Crystal record: MgCu5S6 (Cm)

MgCu5S6 was built from MgZn5S6 (Cm; itself made from ZnS by substitution) by replacing Zn by Cu.

Method
Structure relaxed by PBE in a DFT program. Relaxed separately: the machine-learned potential PET-OMat-S.

Computing times, on virtual CPUs of a shared Intel Xeon (Granite Rapids) server
Method | k-points | One run
PBE | 8×8×4 | 4 min on 2 CPUs
PET-OMat-S | n/a | under 1 s on 1 CPU
One run is the wall time to compute the 12-atom cell from scratch, at fixed geometry with those k-points, plus any analysis of its bands, orbitals and charges, which differs between methods.

The density of states is a broadened average over interpolated bands, and can be 20% or more from the value at the Fermi level itself. The formation energy's elemental references include the S8 molecule.

Structure
The crystal is monoclinic (Cm). Its primitive cell in extended XYZ format, in Å:
12
Lattice="0 -3.7255 0 7.0234 1.8627 -0.1366 -2.5943 0 8.5728" pbc="T T T"
Mg 4.699 0 2.271
S 1.853 0 8.398
S 1.231 -1.863 0.539
S 0.38 -1.863 5.793
S 4.19 -1.863 6.19
S 6.089 -1.863 2.897
S 2.566 0 3.472
Cu 3.926 0 7.484
Cu 0.615 -1.863 8.042
Cu 2.411 -1.863 4.769
Cu -0.813 0 5.292
Cu 0.994 0 1.832

Properties
Formation energy (eV/atom): PBE gives −0.349, PET-OMat-S gives −0.346
Volume per atom (Å³): PBE gives 18.58, PET-OMat-S gives 18.49
Bulk modulus (GPa): PET-OMat-S gives 75
Density of states within 0.4 eV of E_F (states/eV per atom): PBE gives 0.76

It has no band gap in PBE, and the states at the Fermi level are mainly S p and Cu d.

Stability
At 0 K, PET-OMat-S finds no imaginary vibration in a supercell of 24 atoms.